Relaxed structures: BaZrO3

The amount of Bi in strained BaZrO3 was varied, by putting it in place of one Zr atom in cells of 35 and 20 atoms. In each cell the atoms and the lattice normal to the strained plane relaxed.

BaZrO3 (R-3m), under -2% of biaxial strain in the (111) plane, relaxed in PBE (VASP):
{"group": "R-3m", "cell": {"a": 5.86, "c": 7.435}, "sites": [["Ba", "3a", 0, 0, 0], ["O", "9e", 0, 0.5, 0], ["Zr", "3b", 0, 0, 0.5]]}

Bi substituting for Zr in BaZrO3 (R-3m), under -2% of biaxial strain in the (111) plane, 14.3% Bi, spin-polarized, relaxed in PBE (VASP):
{"group": "R-3", "cell": {"a": 15.504, "c": 7.534}, "sites": [["Ba", "3b", 0, 0, 0.5], ["Ba", "18f", 0.0476, 0.2383, 0.1698], ["Bi", "3a", 0, 0, 0], ["O", "9d", 0, 0.5, 0.5], ["O", "18f", 0.0227, 0.1221, 0.8224], ["O", "18f", 0.023, 0.62, 0.837], ["O", "18f", 0.0724, 0.8557, 0.4995], ["Zr", "18f", 0.049, 0.2406, 0.6627]]}

Bi substituting for Zr in BaZrO3 (R-3m), under -2% of biaxial strain in the (111) plane, 25% Bi, relaxed in PBE (VASP):
{"group": "R-3m", "cell": {"a": 11.72, "c": 7.604}, "sites": [["Ba", "3b", 0, 0, 0.5], ["Ba", "9d", 0, 0.5, 0.5], ["Bi", "3a", 0, 0, 0], ["O", "18g", 0, 0.2509, 0.5], ["O", "18h", 0.0853, 0.1706, 0.1752], ["Zr", "9e", 0, 0.5, 0]]}
